Relaxed structures: Ta2NbC3

In Ta2NbC3, every C atom was replaced by P or Ge. Each began in the structure of Ta2NbC3, and the atoms and the lattice relaxed within its symmetry.

Ta2NbC3 (P-3m1), relaxed in LDA (VASP):
{"group": "P-3m1", "cell": {"a": 3.129, "c": 7.673}, "sites": [["C", "1a", 0, 0, 0], ["C", "2d", "1/3", "2/3", 0.3316], ["Nb", "1b", 0, 0, 0.5], ["Ta", "2d", "1/3", "2/3", 0.8326]]}

Ta2NbC3 (P-3m1), relaxed in rSCAN (VASP):
{"group": "P-3m1", "cell": {"a": 3.163, "c": 7.759}, "sites": [["C", "1a", 0, 0, 0], ["C", "2d", "1/3", "2/3", 0.3289], ["Nb", "1b", 0, 0, 0.5], ["Ta", "2d", "1/3", "2/3", 0.8327]]}

Ta2NbC3 (P-3m1), relaxed in WC (SIESTA):
{"group": "P-3m1", "cell": {"a": 3.149, "c": 7.722}, "sites": [["C", "1a", 0, 0, 0], ["C", "2d", "1/3", "2/3", 0.3306], ["Nb", "1b", 0, 0, 0.5], ["Ta", "2d", "1/3", "2/3", 0.8325]]}

Ta2NbP3 (P-3m1), unstable to distortion according to a learned potential, relaxed in PBEsol (our DFT code):
{"group": "P-3m1", "cell": {"a": 3.545, "c": 8.698}, "sites": [["Nb", "1b", 0, 0, 0.5], ["P", "1a", 0, 0, 0], ["P", "2d", "1/3", "2/3", 0.3311], ["Ta", "2d", "1/3", "2/3", 0.8358]]}

Ta2NbP3 (P-3m1), unstable to distortion according to a learned potential, relaxed in LDA (VASP):
{"group": "P-3m1", "cell": {"a": 3.53, "c": 8.667}, "sites": [["Nb", "1b", 0, 0, 0.5], ["P", "1a", 0, 0, 0], ["P", "2d", "1/3", "2/3", 0.3314], ["Ta", "2d", "1/3", "2/3", 0.8354]]}

Ta2NbP3 (P-3m1), unstable to distortion according to a learned potential, relaxed in rSCAN (VASP):
{"group": "P-3m1", "cell": {"a": 3.574, "c": 8.76}, "sites": [["Nb", "1b", 0, 0, 0.5], ["P", "1a", 0, 0, 0], ["P", "2d", "1/3", "2/3", 0.3285], ["Ta", "2d", "1/3", "2/3", 0.8426]]}

Ta2NbGe3 (P-3m1), unstable to distortion according to a learned potential, relaxed in PBEsol (our DFT code):
{"group": "P-3m1", "cell": {"a": 3.675, "c": 9.011}, "sites": [["Ge", "1a", 0, 0, 0], ["Ge", "2d", "1/3", "2/3", 0.3329], ["Nb", "1b", 0, 0, 0.5], ["Ta", "2d", "1/3", "2/3", 0.8328]]}

Ta2NbGe3 (P-3m1), unstable to distortion according to a learned potential, relaxed in LDA (VASP):
{"group": "P-3m1", "cell": {"a": 3.654, "c": 8.944}, "sites": [["Ge", "1a", 0, 0, 0], ["Ge", "2d", "1/3", "2/3", 0.3329], ["Nb", "1b", 0, 0, 0.5], ["Ta", "2d", "1/3", "2/3", 0.833]]}

Ta2NbGe3 (P-3m1), unstable to distortion according to a learned potential, relaxed in rSCAN (VASP):
{"group": "P-3m1", "cell": {"a": 3.703, "c": 9.069}, "sites": [["Ge", "1a", 0, 0, 0], ["Ge", "2d", "1/3", "2/3", 0.3319], ["Nb", "1b", 0, 0, 0.5], ["Ta", "2d", "1/3", "2/3", 0.8332]]}

Ta2NbGe3 (P-3m1), unstable to distortion according to a learned potential, relaxed in WC (SIESTA):
{"group": "P-3m1", "cell": {"a": 3.694, "c": 9.057}, "sites": [["Ge", "1a", 0, 0, 0], ["Ge", "2d", "1/3", "2/3", 0.3325], ["Nb", "1b", 0, 0, 0.5], ["Ta", "2d", "1/3", "2/3", 0.8332]]}
